Relaxed structures: CaZnSeTe

In CaZnSeTe, every Ca atom was replaced by Sr, Cd, Ba or Pb. Each began in the structure of CaZnSeTe, and the atoms and the lattice relaxed within its symmetry.

PbZnSeTe (R3m), held on the lattice of CaZnSeTe, relaxed in PBEsol (VASP):
{"group": "R3m", "cell": {"a": 4.102, "c": 20.128}, "sites": [["Pb", "3a", 0, 0, 0.9945], ["Se", "3a", 0, 0, 0.2369], ["Te", "3a", 0, 0, 0.7639], ["Zn", "3a", 0, 0, 0.5047]]}
